Orthorhombic W2RuPt from first principles

The starting structure is a calculated one from the Alexandria database (agm003165939).

r2SCAN: meta-GGA DFT (our DFT code), gave the structure
HSE06: hybrid DFT (our DFT code), relaxed for itself

Computing times, on virtual CPUs of a shared AMD EPYC server
Method | k-points | One run
r2SCAN (our DFT code) | 13×9×7 | 35 s on 1 CPU
OFR2 (VASP) | 13×9×7 | not given
r2SCAN+rVV10 (VASP) | 13×9×7 | not given
HSE06 (our DFT code) | 11×7×6 | 49 s on 2 CPUs
PBEsol+DMFT (w2dynamics) | 18×12×8 | not given
One run is the wall time to compute the 4-atom cell from scratch, at fixed geometry with those k-points, plus any analysis of its bands, orbitals and charges, which differs between methods. DMFT's k-points and times are for primitive cells, which can have fewer atoms, and one run covers its bands and all the iterations of its loop.

The plasma energy is the unscreened one, from the bands' slopes on the Fermi surface, which was sampled on a fine grid of its own, and not on the k-mesh. It is not the plasmon's energy, which is shifted by transitions between bands. Among metals that have been measured, Drude fits to optical data mostly come within 10% of such values for simple and noble metals. They are up to about 40% lower for transition metals and their compounds, and lower still for strongly correlated ones. The mean over directions is a root mean square. Spin-orbit coupling can matter with Pt and W: in tests on metals with 5d elements, it lowered the plasma energy by 5% typically and 17% at most. The resistivity is only the part that phonons cause in a perfect, ordered crystal, by the Boltzmann equation with harmonic phonons and no thermal expansion. In tests, half of 74 compounds measured 1.1 to 2 times r2SCAN's value, or 1.2 to 2.1 times PBEsol's, in part from their defects. A quarter measured more, carbides often several times as much, and a few about a third less than was computed. Spin-orbit coupling is left out, and can matter with Pt or W: in tests with Ta, W, Re, Ir and Pt, leaving it out put the resistivity 4 to 36% low. The mean over directions is the inverse of the mean conductivity, and is near a polycrystal's value. HSE06 tends to make a metal's bands too wide and its moments too large, so a GGA is often nearer to measurement.

Method | Formation energy (eV/atom) | Volume per atom (Å³) | Resistivity from phonons at 300 K (mean over directions), in μΩ cm | Drude plasma energy (mean over directions), in eV
r2SCAN | −0.118 | 14.99 | 13.6 | 6.12
HSE06 | −0.153 | 14.82 | n/a | n/a

It has no band gap in r2SCAN, and the states at the Fermi level are mainly W d and Ru d. It has none in HSE06 either. Dynamical mean-field theory (PBEsol+DMFT in w2dynamics; U = 4.7 eV and J = 0.62 eV on Ru d) describes the paramagnet at 600 K. Such results depend on U and J. The paramagnet is a Fermi liquid. It has a mass enhancement of 1.0 and no large unscreened d moment.

At 0 K, r2SCAN finds no imaginary vibration in a supercell of 120 atoms.

data_W2RuPt
_symmetry_space_group_name_H-M 'Pmmm'
_symmetry_Int_Tables_number 47
_cell_length_a 2.768
_cell_length_b 3.918
_cell_length_c 5.531
_cell_angle_alpha 90
_cell_angle_beta 90
_cell_angle_gamma 90
loop_
_atom_site_label
_atom_site_fract_x
_atom_site_fract_y
_atom_site_fract_z
Ru1 0.5 0.5 0
W1 0 0 0.2361
Pt1 0.5 0.5 0.5